Relaxed structures: Cu2GeSe3

Hydrostatic pressure was applied to Cu2GeSe3. The atoms and the lattice relaxed at each pressure.

Cu2GeSe3 (Fdd2), relaxed in PBEsol (GPAW):
{"group": "Fdd2", "cell": {"a": 7.843, "b": 23.539, "c": 11.068}, "sites": [["Cu", "8a", 0, 0, 0.0003], ["Cu", "8a", 0, 0, 0.5061], ["Cu", "16b", 0.0089, 0.3316, 0.0077], ["Ge", "16b", 0.0142, 0.1676, 0.0059], ["Se", "16b", 0.0032, 0.2504, 0.6326], ["Se", "16b", 0.0048, 0.0839, 0.6238], ["Se", "16b", 0.0051, 0.4193, 0.634]]}

Cu2GeSe3 (Fdd2), at 2 GPa, relaxed in PBEsol (GPAW):
{"group": "Fdd2", "cell": {"a": 7.772, "b": 23.344, "c": 10.967}, "sites": [["Cu", "8a", 0, 0, 0.0007], ["Cu", "8a", 0, 0, 0.5065], ["Cu", "16b", 0.0093, 0.3311, 0.0074], ["Ge", "16b", 0.0148, 0.1673, 0.006], ["Se", "16b", 0.0033, 0.2505, 0.6328], ["Se", "16b", 0.0049, 0.4194, 0.6344], ["Se", "16b", 0.0051, 0.0842, 0.623]]}

Cu2GeSe3 (Fdd2), at 4 GPa, relaxed in PBEsol (GPAW):
{"group": "Fdd2", "cell": {"a": 7.709, "b": 23.173, "c": 10.876}, "sites": [["Cu", "8a", 0, 0, 0.0011], ["Cu", "8a", 0, 0, 0.507], ["Cu", "16b", 0.0098, 0.3306, 0.007], ["Ge", "16b", 0.0154, 0.1671, 0.0061], ["Se", "16b", 0.0033, 0.2507, 0.6331], ["Se", "16b", 0.0048, 0.4195, 0.6348], ["Se", "16b", 0.0051, 0.0845, 0.6221]]}

Cu2GeSe3 (Fdd2), at 6 GPa, relaxed in PBEsol (GPAW):
{"group": "Fdd2", "cell": {"a": 7.653, "b": 23.026, "c": 10.79}, "sites": [["Cu", "8a", 0, 0, 0.0016], ["Cu", "8a", 0, 0, 0.5075], ["Cu", "16b", 0.0107, 0.33, 0.0066], ["Ge", "16b", 0.0161, 0.1668, 0.0063], ["Se", "16b", 0.0033, 0.2509, 0.6334], ["Se", "16b", 0.0047, 0.4196, 0.6354], ["Se", "16b", 0.005, 0.0849, 0.6211]]}
